Mn6Ga2Al (C2/m)

This crystal was derived from Fe6Ga2Al (C2/m) by replacing Fe by Mn.

Method
Our DFT code relaxed the cell in r2SCAN, with our DFT code's soft PAW datasets, plane waves to 500 eV, Gaussian smearing of 0.1 eV. That geometry also served for the hybrid HSE06 (our DFT code). A copy was also relaxed with the machine-learned potential MACE-MPA-0.

Computing times, on virtual CPUs of a shared Intel Xeon server
Method | k-points | One run
r2SCAN (our DFT code) | 8×8×8 | 2.4 min on 4 CPUs
r2SCAN (GPAW) | 8×8×8 | not given
HSE06 (our DFT code) | 8×8×8 | 2.3 min on 16 CPUs
HSEsol (our DFT code) | 8×8×8 | 3.1 min on 16 CPUs
MACE-MPA-0 | n/a | under 1 s on 1 CPU
PBEsol+DMFT (w2dynamics) | 8×8×8 | not given
One run is the wall time to compute the 9-atom cell from scratch, at fixed geometry with those k-points, plus any analysis of its bands, orbitals and charges, which differs between methods. DMFT's k-points and times are for primitive cells, which can have fewer atoms, and one run covers its bands and all the iterations of its loop.

A machine-learned potential finds that this structure, once disturbed, distorts and gains at least 45 meV per atom. r2SCAN tends to overstate a metal's moments. The formation energy's elemental references include antiferromagnetic fcc Mn. HSE06 tends to make a metal's bands too wide and its moments too large, so a GGA is often nearer to measurement. The density of states is a broadened average over interpolated bands, and can be 20% or more from the value at the Fermi level itself. Bulk Mn6Ga2Al was computed with parallel spins. At its relaxed geometry under PBEsol, the lower of two antiparallel starts ends within 15 meV per magnetic atom, so the true order is left open. That test may not hold for r2SCAN, which finds much larger moments.

Properties
Property | Method and value
Formation energy (eV/atom) | r2SCAN gives −0.100, MACE-MPA-0 gives −0.077
Spin moment per atom (μB) | r2SCAN gives 2.38, HSE06 gives 2.52
Volume per atom (Å³) | r2SCAN gives 14.68, MACE-MPA-0 gives 12.54
Density of states at E_F (states/eV per atom) | r2SCAN gives 0.51, HSE06 gives 0.29

It has no band gap in r2SCAN, and the states at the Fermi level are mainly Mn d. It has none in HSE06 or HSEsol either. Dynamical mean-field theory (PBEsol+DMFT in w2dynamics; U = 6 eV and J = 0.76 eV on Mn d) describes the paramagnet at 600 K. Such results depend on U and J. The paramagnet is a bad metal, in which d electrons of Mn scatter too strongly to form quasiparticles, so it has no mass enhancement. It has unscreened d moments of up to 3.3 μB.

Stability
At 0 K, MACE-MPA-0 finds it unstable against strain.

Structure
data_Mn6Ga2Al
_symmetry_space_group_name_H-M 'C2/m'
_symmetry_Int_Tables_number 12
_cell_length_a 4.998
_cell_length_b 13.414
_cell_length_c 4.361
_cell_angle_alpha 90
_cell_angle_beta 115.32
_cell_angle_gamma 90
loop_
_atom_site_label
_atom_site_fract_x
_atom_site_fract_y
_atom_site_fract_z
Al1 0 0 0.5
Mn1 0.3346 0 0.1669
Mn2 0.1759 0.3371 0.3352
Ga1 0 0.1599 0